Relaxed structures: Ga4NPAs2

In Ga4NPAs2, one Ga atom in 16 was replaced by Al, Ge or Pb. All runs used one cell of 32 atoms, in which the atoms and the lattice relaxed.

Ga4NPAs2 (I-42m), relaxed in r2SCAN+rVV10:
{"group": "I-42m", "cell": {"a": 5.316, "c": 10.51}, "sites": [["As", "4d", 0, 0.5, 0.25], ["Ga", "8i", 0.2178, 0.2178, 0.3898], ["N", "2b", 0, 0, 0.5], ["P", "2a", 0, 0, 0]]}

Al substituting for Ga in Ga4NPAs2 (I-42m), 1 in 16, relaxed in r2SCAN:
32
Lattice="5.3295 -5.3295 0.0017 5.3306 5.3306 0 0.0011 -5.3318 10.5419" pbc="T T T"
N 2.664 -2.664 0.002
P 5.331 0 0.003
N 2.668 2.663 0
Ga 6.839 -3.83 1.165
Ga 3.822 -1.499 1.166
Ga 9.161 -1.508 1.165
Ga 6.829 1.508 1.166
As 5.332 -2.663 2.633
As 2.648 -0.011 2.646
As 7.994 -0.001 2.633
As 5.342 2.683 2.646
Ga 4.169 -4.169 4.105
Ga 6.492 -1.162 4.11
Ga 4.171 1.16 4.093
Al 1.134 -1.134 4.154
N 5.349 -5.349 5.255
P 2.664 -2.664 5.257
P 7.997 -2.666 5.268
N 5.33 0 5.267
Ga 4.167 -6.496 6.436
Ga 1.163 -4.17 6.427
Ga 6.496 -4.167 6.436
Ga 4.17 -1.163 6.427
As 5.332 -7.998 7.909
As 2.666 -5.33 7.904
As 7.998 -5.332 7.909
As 5.33 -2.666 7.904
Ga 6.835 -6.835 9.384
Ga 3.83 -3.83 9.381
Ga 9.157 -3.827 9.384
Ga 6.837 -1.506 9.378
P 0.002 -5.333 10.54

Al substituting for Ga in Ga4NPAs2 (I-42m), 1 in 16, relaxed in PBEsol:
32
Lattice="5.3252 -5.3252 0.0011 5.3255 5.3255 0 0.0009 -5.3264 10.5105" pbc="T T T"
N 2.662 -2.662 0.002
P 5.327 -0.001 0.002
N 2.665 2.66 0
Ga 6.835 -3.826 1.157
Ga 3.818 -1.5 1.159
Ga 9.151 -1.509 1.157
Ga 6.825 1.507 1.159
As 5.328 -2.661 2.625
As 2.645 -0.013 2.638
As 7.987 -0.002 2.625
As 5.338 2.681 2.638
Ga 4.168 -4.168 4.094
Ga 6.485 -1.16 4.1
Al 1.132 -1.132 4.148
Ga 4.169 1.157 4.083
N 5.34 -5.34 5.244
P 2.664 -2.664 5.241
P 7.99 -2.665 5.25
N 5.325 0 5.251
Ga 4.163 -6.488 6.414
Ga 1.16 -4.167 6.404
Ga 6.488 -4.163 6.414
Ga 4.167 -1.16 6.404
As 5.328 -7.991 7.884
As 2.662 -5.325 7.881
As 7.991 -5.328 7.884
As 5.325 -2.662 7.881
Ga 6.831 -6.831 9.358
Ga 3.825 -3.825 9.355
Ga 9.147 -3.822 9.358
Ga 6.831 -1.506 9.354
P 0.001 -5.327 10.509

Al substituting for Ga in Ga4NPAs2 (I-42m), 1 in 16, relaxed in r2SCAN+rVV10:
32
Lattice="5.3147 -5.3147 0.0015 5.3155 5.3155 0 0.0011 -5.3166 10.507" pbc="T T T"
N 2.656 -2.656 0.002
P 5.316 -0.001 0.002
N 2.66 2.655 0
Ga 6.82 -3.819 1.16
Ga 3.812 -1.495 1.161
Ga 9.134 -1.505 1.16
Ga 6.811 1.504 1.161
As 5.317 -2.656 2.624
As 2.64 -0.011 2.637
As 7.972 -0.001 2.624
As 5.327 2.675 2.637
Ga 4.159 -4.159 4.092
Ga 6.474 -1.158 4.097
Al 1.131 -1.131 4.141
Ga 4.159 1.156 4.08
N 5.333 -5.333 5.239
P 2.658 -2.658 5.24
N 5.315 0 5.249
P 7.974 -2.659 5.25
Ga 4.155 -6.477 6.414
Ga 1.159 -4.159 6.405
Ga 6.477 -4.155 6.414
Ga 4.159 -1.159 6.405
As 5.317 -7.976 7.882
As 2.658 -5.315 7.878
As 7.976 -5.317 7.882
As 5.315 -2.658 7.878
Ga 6.818 -1.502 9.348
Ga 6.817 -6.817 9.353
Ga 3.818 -3.818 9.35
Ga 9.131 -3.816 9.353
P 5.317 -0.002 10.505

Ge substituting for Ga in Ga4NPAs2 (I-42m), 1 in 16, relaxed in r2SCAN:
32
Lattice="5.3747 -5.3747 0.0011 5.3345 5.3345 0 0.0214 -5.356 10.5154" pbc="T T T"
N 8.043 -2.709 0.014
P 5.34 -0.006 0.002
Ga 3.857 -1.541 1.145
Ga 6.876 1.477 1.145
Ga 6.857 -3.869 1.152
Ga 9.203 -1.522 1.152
As 5.361 -2.696 2.629
As 2.687 -0.011 2.626
As 8.031 -0.027 2.629
As 5.346 2.648 2.626
Ga 4.209 -4.209 4.104
Ge 1.192 -1.192 4.138
Ga 6.52 -1.186 4.102
Ga 4.176 1.158 4.146
N 5.388 -5.388 5.238
P 2.707 -2.707 5.24
P 8.035 -2.7 5.258
N 5.353 -0.019 5.259
Ga 4.203 -6.546 6.424
Ga 1.179 -4.19 6.415
Ga 6.546 -4.203 6.424
Ga 4.19 -1.179 6.415
As 5.39 -8.047 7.887
As 2.7 -5.356 7.879
As 8.047 -5.39 7.887
As 5.356 -2.7 7.879
Ga 6.872 -1.537 9.35
Ga 6.89 -6.89 9.377
Ga 3.853 -3.853 9.366
Ga 9.216 -3.881 9.353
N 8.043 -2.709 10.506
P 5.358 -0.023 10.5

Ge substituting for Ga in Ga4NPAs2 (I-42m), 1 in 16, relaxed in PBEsol:
32
Lattice="5.369 -5.369 0.0015 5.3305 5.3305 0 0.0209 -5.3514 10.4805" pbc="T T T"
N 8.035 -2.704 0.015
P 5.335 -0.004 0.005
Ga 6.849 -3.863 1.145
Ga 3.851 -1.542 1.138
Ga 9.193 -1.519 1.145
Ga 6.872 1.48 1.138
As 5.355 -2.693 2.621
As 2.687 -0.008 2.614
As 8.024 -0.025 2.621
As 5.338 2.644 2.614
Ga 4.21 -4.21 4.094
Ge 1.192 -1.192 4.122
Ga 6.512 -1.181 4.092
Ga 4.173 1.158 4.136
N 5.385 -5.385 5.221
P 2.705 -2.705 5.224
P 8.026 -2.695 5.242
N 5.348 -0.017 5.243
Ga 4.202 -6.538 6.398
Ga 1.176 -4.187 6.393
Ga 6.538 -4.202 6.398
Ga 4.187 -1.176 6.393
As 5.384 -8.038 7.863
As 2.699 -5.35 7.852
As 8.038 -5.384 7.863
As 5.35 -2.699 7.852
Ga 9.205 -3.875 9.325
Ga 3.847 -3.847 9.341
Ga 6.868 -1.537 9.319
Ga 6.884 -6.884 9.353
N 8.035 -2.705 10.47
P 5.354 -0.023 10.461

Ge substituting for Ga in Ga4NPAs2 (I-42m), 1 in 16, relaxed in r2SCAN+rVV10:
32
Lattice="5.3606 -5.3606 0.001 5.3192 5.3192 0 0.0219 -5.3411 10.4738" pbc="T T T"
N 8.022 -2.702 0.014
P 5.326 -0.006 0.002
Ga 6.839 -3.859 1.147
Ga 3.846 -1.538 1.14
Ga 9.178 -1.519 1.147
Ga 6.857 1.473 1.14
As 5.347 -2.69 2.618
As 2.679 -0.011 2.616
As 8.009 -0.028 2.618
As 5.331 2.64 2.616
Ga 4.2 -4.2 4.088
Ge 1.188 -1.188 4.122
Ga 6.502 -1.182 4.087
Ga 4.165 1.154 4.13
N 5.374 -5.374 5.217
P 2.7 -2.7 5.218
P 8.012 -2.693 5.237
N 5.338 -0.019 5.238
Ga 4.193 -6.528 6.397
Ga 1.176 -4.179 6.389
Ga 6.528 -4.193 6.397
Ga 4.179 -1.176 6.389
As 2.693 -5.341 7.847
As 5.341 -2.693 7.847
As 5.376 -8.025 7.855
As 8.025 -5.376 7.855
Ga 6.872 -6.872 9.342
Ga 9.19 -3.871 9.316
Ga 3.842 -3.842 9.331
Ga 6.854 -1.535 9.313
N 8.021 -2.702 10.464
P 5.343 -0.024 10.457

Pb substituting for Ga in Ga4NPAs2 (I-42m), 1 in 16, relaxed in r2SCAN:
32
Lattice="5.4142 -5.4142 -0.0415 5.3585 5.3585 0 -0.0133 -5.3452 10.6231" pbc="T T T"
P 5.404 -5.404 -0.024
Ga 6.91 -3.87 1.103
Ga 3.955 -1.581 1.087
Ga 9.228 -1.551 1.103
Ga 6.94 1.403 1.087
As 2.845 0.056 2.475
As 5.303 2.514 2.475
As 5.408 -2.73 2.642
As 8.089 -0.049 2.642
Ga 4.189 -4.189 4.148
Ga 6.545 -1.186 4.117
Pb 1.172 -1.172 4.151
Ga 4.19 1.169 4.158
P 8.06 -2.701 5.288
N 5.371 -0.013 5.294
P 2.813 -2.813 5.432
N 5.206 -5.206 5.467
Ga 4.138 -6.503 6.521
Ga 1.155 -4.222 6.503
Ga 6.503 -4.138 6.521
Ga 4.222 -1.155 6.503
As 5.384 -8.072 7.886
As 8.072 -5.384 7.886
As 2.638 -5.374 8.029
As 5.374 -2.638 8.029
Ga 6.917 -6.917 9.347
Ga 9.248 -3.889 9.389
Ga 3.838 -3.838 9.452
Ga 6.874 -1.515 9.523
N 8.059 -8.059 10.546
P 5.415 -5.415 10.511
N 8.086 -2.728 10.593

Pb substituting for Ga in Ga4NPAs2 (I-42m), 1 in 16, relaxed in PBEsol:
32
Lattice="5.4029 -5.4029 -0.0319 5.3611 5.3611 0 -0.0109 -5.3502 10.5801" pbc="T T T"
P 5.393 -5.393 -0.019
Ga 6.894 -3.854 1.101
Ga 3.945 -1.578 1.079
Ga 9.215 -1.533 1.101
Ga 6.939 1.417 1.079
As 2.843 0.064 2.473
As 5.297 2.518 2.473
As 5.399 -2.716 2.637
As 8.077 -0.038 2.637
Ga 4.19 -4.19 4.124
Pb 1.197 -1.197 4.131
Ga 6.538 -1.176 4.11
Ga 4.186 1.175 4.159
P 8.052 -2.691 5.276
N 5.369 -0.008 5.278
N 5.226 -5.226 5.418
P 2.82 -2.82 5.43
Ga 4.139 -6.502 6.489
Ga 1.148 -4.229 6.483
Ga 6.502 -4.139 6.489
Ga 4.229 -1.148 6.483
As 5.375 -8.062 7.867
As 8.062 -5.375 7.867
As 2.641 -5.374 7.999
As 5.374 -2.641 7.999
Ga 6.908 -6.908 9.327
Ga 9.242 -3.881 9.365
Ga 3.834 -3.834 9.421
Ga 6.877 -1.516 9.492
N 8.049 -8.049 10.517
P 5.401 -5.401 10.481
N 8.084 -2.722 10.555

Pb substituting for Ga in Ga4NPAs2 (I-42m), 1 in 16, relaxed in r2SCAN+rVV10:
32
Lattice="5.3969 -5.3969 -0.0393 5.3446 5.3446 0 -0.0129 -5.3317 10.5801" pbc="T T T"
P 5.386 -5.386 -0.022
Ga 6.888 -3.856 1.1
Ga 3.942 -1.577 1.081
Ga 9.2 -1.544 1.1
Ga 6.922 1.403 1.081
As 2.835 0.054 2.468
As 5.291 2.51 2.468
As 5.392 -2.719 2.631
As 8.063 -0.048 2.631
Ga 4.177 -4.177 4.125
Pb 1.172 -1.172 4.139
Ga 6.524 -1.18 4.103
Ga 4.178 1.167 4.144
P 8.036 -2.692 5.267
N 5.356 -0.012 5.273
N 5.193 -5.193 5.439
P 2.807 -2.807 5.413
Ga 4.125 -6.486 6.494
Ga 1.15 -4.212 6.478
Ga 6.486 -4.125 6.494
Ga 4.212 -1.15 6.478
As 5.368 -8.048 7.856
As 8.048 -5.368 7.856
As 2.63 -5.36 7.998
As 5.36 -2.63 7.998
Ga 6.897 -6.897 9.313
Ga 9.221 -3.876 9.354
Ga 3.827 -3.827 9.415
Ga 6.855 -1.51 9.49
N 8.036 -8.036 10.507
P 5.397 -5.397 10.471
N 8.064 -2.719 10.551
